Relaxed structures: HfTi3N4

In HfTi3N4, one Ti atom in 18 (site 2 of 3) was replaced by Zr, Mo or W. All runs used one cell of 48 atoms, in which the atoms and the lattice relaxed.

HfTi3N4 (C2/m), relaxed in r2SCAN:
{"group": "C2/m", "cell": {"a": 10.125, "b": 3.059, "c": 10.576, "beta": 99.92}, "sites": [["Hf", "4i", 0.1228, 0, 0.4308], ["N", "2b", 0, 0.5, 0], ["N", "2d", 0, 0.5, 0.5], ["N", "4i", 0.0017, 0, 0.7579], ["N", "4i", 0.247, 0, 0.6319], ["N", "4i", 0.2492, 0, 0.121], ["Ti", "4i", 0.1251, 0.5, 0.1795], ["Ti", "4i", 0.1261, 0, 0.9386], ["Ti", "4i", 0.1306, 0.5, 0.6996]]}

Zr substituting for Ti (site 2 of 3) in HfTi3N4 (C2/m), 1 in 18, relaxed in r2SCAN:
48
Lattice="5.0825 -4.6065 0.0038 -5.0825 -4.6065 -0.0038 1.8404 0 -10.4569" pbc="T T T"
N 1.832 -7.672 -10.451
N 1.832 -1.541 -10.451
N 1.86 -4.607 -10.39
Ti 0.432 -6.168 -9.771
Ti 5.533 -4.607 -9.811
Ti 0.432 -3.045 -9.771
N 4.144 -6.131 -9.178
N -0.933 -4.607 -9.195
N 4.144 -3.082 -9.178
Ti 2.789 -7.688 -8.575
Ti 2.775 -4.607 -8.572
Ti 2.789 -1.525 -8.575
N 1.381 -6.145 -7.915
N 6.452 -4.607 -7.922
N 1.381 -3.068 -7.915
Ti -0.038 -7.665 -7.316
Ti -0.044 -4.607 -7.316
Ti -0.038 -1.548 -7.316
N -1.353 -6.144 -6.611
N 3.741 -4.607 -6.602
N -1.353 -3.069 -6.611
Hf 2.296 -6.139 -5.955
Hf -2.786 -4.607 -5.961
Hf 2.296 -3.074 -5.955
N 0.924 -7.682 -5.242
N 0.922 -4.607 -5.234
N 0.924 -1.531 -5.242
Hf -0.447 -6.154 -4.538
Hf 4.628 -4.607 -4.507
Hf -0.447 -3.059 -4.538
N 3.197 -6.15 -3.861
N -1.903 -4.607 -3.909
N 3.197 -3.063 -3.861
Ti 1.852 -7.653 -3.156
Ti 1.916 -4.607 -3.161
Ti 1.852 -1.56 -3.156
N 0.492 -6.176 -2.552
N 0.492 -3.037 -2.552
N -4.605 -4.607 -2.543
Ti -0.941 -7.728 -1.886
Zr -0.934 -4.607 -1.875
Ti -0.941 -1.485 -1.886
N -2.343 -6.182 -1.251
N 2.761 -4.607 -1.255
N -2.343 -3.031 -1.251
Ti 1.427 -6.161 -0.631
Ti -3.738 -4.607 -0.62
Ti 1.427 -3.052 -0.631

Zr substituting for Ti (site 2 of 3) in HfTi3N4 (C2/m), 1 in 18, relaxed in PBEsol:
48
Lattice="5.049 -4.5761 0.004 -5.049 -4.5761 -0.004 1.8278 0 -10.3825" pbc="T T T"
N 1.819 -7.623 -10.377
N 1.819 -1.529 -10.377
N 1.847 -4.576 -10.313
Ti 0.434 -6.125 -9.71
Ti 5.496 -4.576 -9.743
Ti 0.434 -3.027 -9.71
N 4.122 -6.092 -9.111
N -0.923 -4.576 -9.125
N 4.122 -3.06 -9.111
Ti 2.767 -7.634 -8.511
Ti 2.762 -4.576 -8.502
Ti 2.767 -1.518 -8.511
N 1.376 -6.104 -7.866
N 6.415 -4.576 -7.875
N 1.376 -3.048 -7.866
Ti -0.025 -7.619 -7.258
Ti -0.028 -4.576 -7.258
Ti -0.025 -1.534 -7.258
N -1.331 -6.103 -6.578
N 3.729 -4.576 -6.565
N -1.331 -3.049 -6.578
Hf 2.288 -6.099 -5.907
Hf -2.761 -4.576 -5.918
Hf 2.288 -3.053 -5.907
N 0.918 -7.632 -5.204
N 0.917 -4.576 -5.197
N 0.918 -1.521 -5.204
Hf -0.451 -6.112 -4.508
Hf 4.593 -4.576 -4.478
Hf -0.451 -3.041 -4.508
N -1.905 -4.576 -3.875
N 3.165 -6.107 -3.819
N 3.165 -3.046 -3.819
Ti 1.834 -7.609 -3.14
Ti 1.884 -4.576 -3.143
Ti 1.834 -1.543 -3.14
N 0.487 -6.14 -2.528
N -4.583 -4.576 -2.517
N 0.487 -3.012 -2.528
Ti -0.937 -7.668 -1.874
Zr -0.933 -4.576 -1.867
Ti -0.937 -1.484 -1.874
N 2.74 -4.576 -1.25
N -2.337 -6.143 -1.242
N -2.337 -3.009 -1.242
Ti 1.406 -6.115 -0.623
Ti -3.71 -4.576 -0.616
Ti 1.406 -3.038 -0.623

Mo substituting for Ti (site 2 of 3) in HfTi3N4 (C2/m), 1 in 18, relaxed in r2SCAN:
48
Lattice="5.0609 -4.5887 0.0043 -5.0609 -4.5887 -0.0043 1.8315 0 -10.4518" pbc="T T T"
N 1.826 -4.589 -10.439
Ti 0.464 -6.109 -9.809
Ti 5.478 -4.589 -9.809
Ti 0.464 -3.069 -9.809
N 4.131 -6.129 -9.191
N -0.927 -4.589 -9.192
N 4.131 -3.048 -9.191
Ti 2.761 -7.636 -8.587
Ti 2.761 -1.542 -8.587
Ti 2.803 -4.589 -8.528
N 1.365 -6.115 -7.919
N 6.427 -4.589 -7.924
N 1.365 -3.062 -7.919
Ti -0.058 -7.66 -7.319
Ti -0.048 -4.589 -7.326
Ti -0.058 -1.517 -7.319
N -1.339 -6.12 -6.603
N 3.713 -4.589 -6.581
N -1.339 -3.058 -6.603
Hf 2.278 -6.121 -5.952
Hf -2.783 -4.589 -5.983
Hf 2.278 -3.057 -5.952
N 0.91 -7.644 -5.226
N 0.919 -4.589 -5.221
N 0.91 -1.534 -5.226
Hf -0.451 -6.107 -4.483
Hf 4.61 -4.589 -4.501
Hf -0.451 -3.071 -4.483
N -1.928 -4.589 -3.958
N 3.177 -6.12 -3.841
N 3.177 -3.057 -3.841
Ti 1.933 -7.697 -3.122
Ti 1.862 -4.589 -3.112
Ti 1.933 -1.481 -3.122
N 0.504 -6.162 -2.539
N -4.593 -4.589 -2.536
N 0.504 -3.015 -2.539
Mo -0.989 -4.589 -1.968
Ti -0.92 -7.628 -1.87
Ti -0.92 -1.55 -1.87
N 2.774 -4.589 -1.265
N -2.335 -6.161 -1.237
N -2.335 -3.016 -1.237
Ti 1.36 -6.078 -0.615
Ti -3.66 -4.589 -0.647
Ti 1.36 -3.1 -0.615
N -0.001 -7.651 0
N -0.001 -1.526 0

Mo substituting for Ti (site 2 of 3) in HfTi3N4 (C2/m), 1 in 18, relaxed in PBEsol:
48
Lattice="5.0295 -4.559 0.004 -5.0295 -4.559 -0.004 1.8206 0 -10.3671" pbc="T T T"
N 1.821 -4.559 -10.351
Ti 0.461 -6.07 -9.736
Ti 5.453 -4.559 -9.73
Ti 0.461 -3.048 -9.736
N 4.113 -6.088 -9.113
N -0.914 -4.559 -9.116
N 4.113 -3.03 -9.113
Ti 2.747 -7.588 -8.509
Ti 2.78 -4.559 -8.466
Ti 2.747 -1.53 -8.509
N 1.363 -6.076 -7.863
N 6.396 -4.559 -7.866
N 1.363 -3.042 -7.863
Ti -0.036 -7.609 -7.251
Ti -0.027 -4.559 -7.257
Ti -0.036 -1.509 -7.251
N -1.318 -6.08 -6.561
N -1.318 -3.039 -6.561
N 3.703 -4.559 -6.548
Hf 2.273 -6.08 -5.897
Hf -2.759 -4.559 -5.923
Hf 2.273 -3.038 -5.897
N 0.906 -7.594 -5.182
N 0.912 -4.559 -5.178
N 0.906 -1.524 -5.182
Hf -0.457 -6.07 -4.458
Hf 4.575 -4.559 -4.47
Hf -0.457 -3.048 -4.458
N -1.923 -4.559 -3.888
N 3.144 -6.08 -3.799
N 3.144 -3.038 -3.799
Ti 1.888 -7.633 -3.108
Ti 1.839 -4.559 -3.101
Ti 1.888 -1.485 -3.108
N 0.487 -6.116 -2.511
N -4.574 -4.559 -2.508
N 0.487 -3.002 -2.511
Ti -0.922 -7.586 -1.861
Mo -0.964 -4.559 -1.93
Ti -0.922 -1.532 -1.861
N 2.747 -4.559 -1.256
N -2.32 -6.112 -1.236
N -2.32 -3.006 -1.236
Ti 1.356 -6.047 -0.615
Ti -3.646 -4.559 -0.639
Ti 1.356 -3.071 -0.615
N 0 -7.601 -0.001
N 0 -1.517 -0.001

W substituting for Ti (site 2 of 3) in HfTi3N4 (C2/m), 1 in 18, relaxed in r2SCAN:
48
Lattice="5.0603 -4.5876 0.0043 -5.0603 -4.5876 -0.0043 1.8314 0 -10.4498" pbc="T T T"
N 1.831 -7.649 -10.448
N 1.831 -1.526 -10.448
Ti 0.462 -6.117 -9.797
Ti 5.482 -4.588 -9.805
Ti 0.462 -3.058 -9.797
N 4.132 -6.126 -9.188
N -0.925 -4.588 -9.191
N 4.132 -3.05 -9.188
Ti 2.766 -7.635 -8.582
Ti 2.766 -1.54 -8.582
Ti 2.8 -4.588 -8.539
N 1.368 -6.114 -7.918
N 6.428 -4.588 -7.917
N 1.368 -3.062 -7.918
Ti -0.058 -7.655 -7.318
Ti -0.047 -4.588 -7.324
Ti -0.058 -1.521 -7.318
N -1.339 -6.119 -6.602
N 3.714 -4.588 -6.585
N -1.339 -3.056 -6.602
Hf 2.277 -6.118 -5.953
Hf -2.779 -4.588 -5.972
Hf 2.277 -3.057 -5.953
N 0.909 -7.642 -5.226
N 0.918 -4.588 -5.221
N 0.909 -1.533 -5.226
Hf -0.452 -6.108 -4.489
Hf 4.607 -4.588 -4.499
Hf -0.452 -3.067 -4.489
N -1.923 -4.588 -3.942
N 3.174 -6.119 -3.844
N 3.174 -3.056 -3.844
Ti 1.923 -7.688 -3.126
Ti 1.87 -4.588 -3.118
Ti 1.923 -1.488 -3.126
N 0.483 -6.137 -2.528
N -4.594 -4.588 -2.537
N 0.483 -3.038 -2.528
W -1.007 -4.588 -1.96
Ti -0.923 -7.637 -1.871
Ti -0.923 -1.539 -1.871
N 2.773 -4.588 -1.262
N -2.322 -6.146 -1.238
N -2.322 -3.029 -1.238
Ti 1.382 -6.095 -0.618
Ti -3.67 -4.588 -0.64
Ti 1.382 -3.081 -0.618
N -0.007 -4.588 -0.013

W substituting for Ti (site 2 of 3) in HfTi3N4 (C2/m), 1 in 18, relaxed in PBEsol:
48
Lattice="5.0317 -4.5594 0.0054 -5.0317 -4.5594 -0.0054 1.8187 0 -10.3624" pbc="T T T"
Ti 0.457 -6.08 -9.723
Ti 5.459 -4.559 -9.722
Ti 0.457 -3.039 -9.723
N 4.114 -6.087 -9.105
N -0.915 -4.559 -9.113
N 4.114 -3.032 -9.105
Ti 2.75 -7.59 -8.502
Ti 2.775 -4.559 -8.477
Ti 2.75 -1.529 -8.502
N 1.365 -6.077 -7.859
N 6.399 -4.559 -7.854
N 1.365 -3.042 -7.859
Ti -0.026 -4.559 -7.252
Ti -0.036 -7.606 -7.247
Ti -0.036 -1.513 -7.247
N -1.321 -6.08 -6.559
N -1.321 -3.038 -6.559
N 3.703 -4.559 -6.55
Hf 2.271 -6.08 -5.896
Hf -2.758 -4.559 -5.91
Hf 2.271 -3.039 -5.896
N 0.904 -7.595 -5.183
N 0.91 -4.559 -5.176
N 0.904 -1.524 -5.183
Hf -0.46 -6.073 -4.463
Hf 4.572 -4.559 -4.467
Hf -0.46 -3.046 -4.463
N -1.924 -4.559 -3.866
N 3.143 -6.081 -3.799
N 3.143 -3.038 -3.799
Ti 1.87 -7.621 -3.111
Ti 1.844 -4.559 -3.107
Ti 1.87 -1.498 -3.111
N 0.469 -6.098 -2.502
N -4.579 -4.559 -2.509
N 0.469 -3.021 -2.502
Ti -0.923 -7.598 -1.862
W -0.971 -4.559 -1.917
Ti -0.923 -1.521 -1.862
N 2.747 -4.559 -1.254
N -2.31 -6.1 -1.24
N -2.31 -3.019 -1.24
Ti 1.378 -6.068 -0.619
Ti -3.661 -4.559 -0.634
Ti 1.378 -3.051 -0.619
N 0 -7.6 0
N 0.005 -4.559 -0.003
N 0 -1.518 0
